Relaxed structures: CrCl3

Biaxial strain was applied to a sheet of CrCl3 in its plane. Positive strain is tensile. Only the atoms relaxed in the strained cells.

A sheet of CrCl3, -1.5% biaxial strain in its plane, spin-polarized, relaxed in PBEsol (VASP):
8
Lattice="5.8361 0 0 -2.9181 5.0542 0 0 0 15.659" pbc="T T F"
Cl 3.779 0 6.496
Cl 1.029 1.782 6.496
Cl -1.889 3.272 6.496
Cr 2.918 1.685 7.829
Cr 0 3.369 7.829
Cl 2.057 0 9.163
Cl -1.029 1.782 9.163
Cl 1.889 3.272 9.163

A sheet of CrCl3, +1.5% biaxial strain in its plane, spin-polarized, relaxed in PBEsol (VASP):
8
Lattice="6.0139 0 0 -3.0069 5.2082 0 0 0 15.659" pbc="T T F"
Cl 3.849 0 6.52
Cl 1.082 1.875 6.52
Cl -1.925 3.334 6.52
Cr 3.007 1.736 7.829
Cr 0 3.472 7.829
Cl 2.165 0 9.139
Cl -1.082 1.875 9.139
Cl 1.925 3.334 9.139
